Crystal record: SnTi3S8 (R-3m)

This crystal was derived from HfTi3Te8 (R-3m) by replacing Te by S, then replacing Hf by Sn.

How was it computed?
We optimised the atoms and lattice with plane-wave r2SCAN+D3(BJ) in VASP, keeping the symmetry. We then ran the hybrid HSE06+D3(BJ) (VASP) and vdW-DF3-opt1 (Quantum ESPRESSO) on the result. For comparison we relaxed it with rev-vdW-DF2 (VASP).

Computing times, on virtual CPUs of a shared Intel Xeon server
Method | k-points | One run
r2SCAN+D3(BJ) (VASP) | 6×6×6 | not given
r2SCAN+D3(BJ) (GPAW) | 6×6×6 | 5.6 min on 8 CPUs
rev-vdW-DF2 (VASP) | 6×6×6 | not given
vdW-DF3-opt1 (Quantum ESPRESSO) | 6×6×6 | not given
HSE06+D3(BJ) (VASP) | 3×3×3 | not given
One run is the wall time to compute the 12-atom cell from scratch, at fixed geometry with those k-points, plus any analysis of its bands, orbitals and charges, which differs between methods.

The formation energy's elemental references include the S8 molecule. vdW-DF3-opt1 is a nonlocal van der Waals functional of the third generation, whose exchange and kernel were fitted together to molecular dimers. vdW-DF3-opt1 typically makes a semiconductor's gap 1.2 eV too narrow. The density of states is a broadened average over interpolated bands, and can be 20% or more from the value at the Fermi level itself.

Where are the atoms?
data_SnTi3S8
_symmetry_space_group_name_H-M 'R-3m'
_symmetry_Int_Tables_number 166
_cell_length_a 6.974
_cell_length_b 6.974
_cell_length_c 17.618
_cell_angle_alpha 90
_cell_angle_beta 90
_cell_angle_gamma 120
loop_
_atom_site_label
_atom_site_fract_x
_atom_site_fract_y
_atom_site_fract_z
Ti1 0 0.5 0
S1 0 0 0.2551
S2 0.1731 0.3462 0.0809
Sn1 0 0 0

What does the calculation predict?
Band gap (eV): r2SCAN+D3(BJ) gives 0.07, HSE06+D3(BJ) gives 0.53, rev-vdW-DF2 gives 0.00, vdW-DF3-opt1 gives 0.00
Formation energy (eV/atom): r2SCAN+D3(BJ) gives −1.265, rev-vdW-DF2 gives −1.163
Volume per atom (Å³): r2SCAN+D3(BJ) gives 20.61, rev-vdW-DF2 gives 20.57
Density of states within 0.4 eV of E_F (states/eV per atom): rev-vdW-DF2 gives 0.20, vdW-DF3-opt1 gives 0.19

The r2SCAN+D3(BJ) gap is so narrow that the bands may be crossed or inverted. The tight-binding model GFN1-xTB disagrees on the density of states within 0.4 eV of E_F, giving 0.59 states/eV per atom.